Relaxed structures: AgBiF4

In AgBiF4, every Ag atom was replaced by Li, Na, K or Au. Each began in the structure of AgBiF4, and the atoms and the lattice relaxed within its symmetry.

AgBiF4 (I41/amd), relaxed in r2SCAN (our DFT code):
{"group": "I4_1/amd", "origin": 2, "cell": {"a": 5.708, "c": 11.148}, "sites": [["Ag", "4b", 0, 0.25, 0.375], ["Bi", "4a", 0, 0.25, 0.875], ["F", "16f", 0.2272, 0, 0]]}

AgBiF4 (I41/amd), relaxed in r2SCAN+D4 (our DFT code):
{"group": "I4_1/amd", "origin": 2, "cell": {"a": 5.689, "c": 11.123}, "sites": [["Ag", "4b", 0, 0.25, 0.375], ["Bi", "4a", 0, 0.25, 0.875], ["F", "16f", 0.2279, 0, 0]]}

AgBiF4 (I41/amd), relaxed in HSE12s (our DFT code):
{"group": "I4_1/amd", "origin": 2, "cell": {"a": 5.738, "c": 11.127}, "sites": [["Ag", "4b", 0, 0.25, 0.375], ["Bi", "4a", 0, 0.25, 0.875], ["F", "16f", 0.2222, 0, 0]]}

AgBiF4 (I41/amd), relaxed in vdW-DF (SIESTA):
{"group": "I4_1/amd", "origin": 2, "cell": {"a": 5.905, "c": 11.482}, "sites": [["Ag", "4b", 0, 0.25, 0.375], ["Bi", "4a", 0, 0.25, 0.875], ["F", "16f", 0.2251, 0, 0]]}

LiBiF4 (I41/amd), unstable to distortion according to a learned potential, relaxed in PBEsol (our DFT code):
{"group": "I4_1/amd", "origin": 2, "cell": {"a": 5.402, "c": 10.897}, "sites": [["Bi", "4a", 0, 0.25, 0.875], ["F", "16f", 0.2472, 0, 0.5], ["Li", "4b", 0, 0.25, 0.375]]}

LiBiF4 (I41/amd), unstable to distortion according to a learned potential, relaxed in HSE06 (our DFT code):
{"group": "I4_1/amd", "origin": 2, "cell": {"a": 5.425, "c": 10.955}, "sites": [["Bi", "4a", 0, 0.25, 0.875], ["F", "16f", 0.25, 0, 0.5], ["Li", "4b", 0, 0.25, 0.375]]}

LiBiF4 (I41/amd), unstable to distortion according to a learned potential, relaxed in HSE12s (our DFT code):
{"group": "I4_1/amd", "origin": 2, "cell": {"a": 5.395, "c": 10.906}, "sites": [["Bi", "4a", 0, 0.25, 0.875], ["F", "16f", 0.25, 0, 0.5], ["Li", "4b", 0, 0.25, 0.375]]}

NaBiF4 (I41/amd), relaxed in PBEsol (our DFT code):
{"group": "I4_1/amd", "origin": 2, "cell": {"a": 5.565, "c": 11.068}, "sites": [["Bi", "4a", 0, 0.25, 0.875], ["F", "16f", 0.2381, 0, 0], ["Na", "4b", 0, 0.25, 0.375]]}

NaBiF4 (I41/amd), relaxed in HSE06 (our DFT code):
{"group": "I4_1/amd", "origin": 2, "cell": {"a": 5.584, "c": 11.116}, "sites": [["Bi", "4a", 0, 0.25, 0.875], ["F", "16f", 0.2362, 0, 0], ["Na", "4b", 0, 0.25, 0.375]]}

NaBiF4 (I41/amd), relaxed in HSE12s (our DFT code):
{"group": "I4_1/amd", "origin": 2, "cell": {"a": 5.55, "c": 11.065}, "sites": [["Bi", "4a", 0, 0.25, 0.875], ["F", "16f", 0.2364, 0, 0], ["Na", "4b", 0, 0.25, 0.375]]}

KBiF4 (I41/amd), relaxed in PBEsol (our DFT code):
{"group": "I4_1/amd", "origin": 2, "cell": {"a": 5.896, "c": 11.142}, "sites": [["Bi", "4a", 0, 0.25, 0.875], ["F", "16f", 0.2146, 0, 0], ["K", "4b", 0, 0.25, 0.375]]}

KBiF4 (I41/amd), relaxed in HSE06 (our DFT code):
{"group": "I4_1/amd", "origin": 2, "cell": {"a": 5.934, "c": 11.192}, "sites": [["Bi", "4a", 0, 0.25, 0.875], ["F", "16f", 0.2121, 0, 0], ["K", "4b", 0, 0.25, 0.375]]}

KBiF4 (I41/amd), relaxed in HSE12s (our DFT code):
{"group": "I4_1/amd", "origin": 2, "cell": {"a": 5.899, "c": 11.142}, "sites": [["Bi", "4a", 0, 0.25, 0.875], ["F", "16f", 0.2122, 0, 0], ["K", "4b", 0, 0.25, 0.375]]}

AuBiF4 (I41/amd), unstable to distortion according to a learned potential, relaxed in PBEsol (our DFT code):
{"group": "I4_1/amd", "origin": 2, "cell": {"a": 5.759, "c": 11.107}, "sites": [["Au", "4b", 0, 0.25, 0.375], ["Bi", "4a", 0, 0.25, 0.875], ["F", "16f", 0.2239, 0, 0]]}

AuBiF4 (I41/amd), unstable to distortion according to a learned potential, relaxed in r2SCAN+D4 (our DFT code):
{"group": "I4_1/amd", "origin": 2, "cell": {"a": 5.775, "c": 11.085}, "sites": [["Au", "4b", 0, 0.25, 0.375], ["Bi", "4a", 0, 0.25, 0.875], ["F", "16f", 0.2223, 0, 0]]}

AuBiF4 (I41/amd), unstable to distortion according to a learned potential, relaxed in HSE06 (our DFT code):
{"group": "I4_1/amd", "origin": 2, "cell": {"a": 5.839, "c": 11.146}, "sites": [["Au", "4b", 0, 0.25, 0.375], ["Bi", "4a", 0, 0.25, 0.875], ["F", "16f", 0.2178, 0, 0]]}

AuBiF4 (I41/amd), unstable to distortion according to a learned potential, relaxed in HSE12s (our DFT code):
{"group": "I4_1/amd", "origin": 2, "cell": {"a": 5.814, "c": 11.097}, "sites": [["Au", "4b", 0, 0.25, 0.375], ["Bi", "4a", 0, 0.25, 0.875], ["F", "16f", 0.2173, 0, 0]]}

AuBiF4 (I41/amd), unstable to distortion according to a learned potential, relaxed in vdW-DF (SIESTA):
{"group": "I4_1/amd", "origin": 2, "cell": {"a": 5.977, "c": 11.452}, "sites": [["Au", "4b", 0, 0.25, 0.375], ["Bi", "4a", 0, 0.25, 0.875], ["F", "16f", 0.2204, 0, 0]]}

NaBiF4 (I41/amd), held on the lattice of AgBiF4, relaxed in r2SCAN (our DFT code):
{"group": "I4_1/amd", "origin": 2, "cell": {"a": 5.708, "c": 11.148}, "sites": [["Bi", "4a", 0, 0.25, 0.875], ["F", "16f", 0.2321, 0, 0], ["Na", "4b", 0, 0.25, 0.375]]}

NaBiF4 (I41/amd), held on the lattice of AgBiF4, relaxed in PBEsol (our DFT code):
{"group": "I4_1/amd", "origin": 2, "cell": {"a": 5.69, "c": 11.126}, "sites": [["Bi", "4a", 0, 0.25, 0.875], ["F", "16f", 0.2319, 0, 0], ["Na", "4b", 0, 0.25, 0.375]]}

NaBiF4 (I41/amd), held on the lattice of AgBiF4, relaxed in HSE06 (our DFT code):
{"group": "I4_1/amd", "origin": 2, "cell": {"a": 5.767, "c": 11.175}, "sites": [["Bi", "4a", 0, 0.25, 0.875], ["F", "16f", 0.2276, 0, 0], ["Na", "4b", 0, 0.25, 0.375]]}

NaBiF4 (I41/amd), held on the lattice of AgBiF4, relaxed in HSE12s (our DFT code):
{"group": "I4_1/amd", "origin": 2, "cell": {"a": 5.738, "c": 11.126}, "sites": [["Bi", "4a", 0, 0.25, 0.875], ["F", "16f", 0.2274, 0, 0], ["Na", "4b", 0, 0.25, 0.375]]}
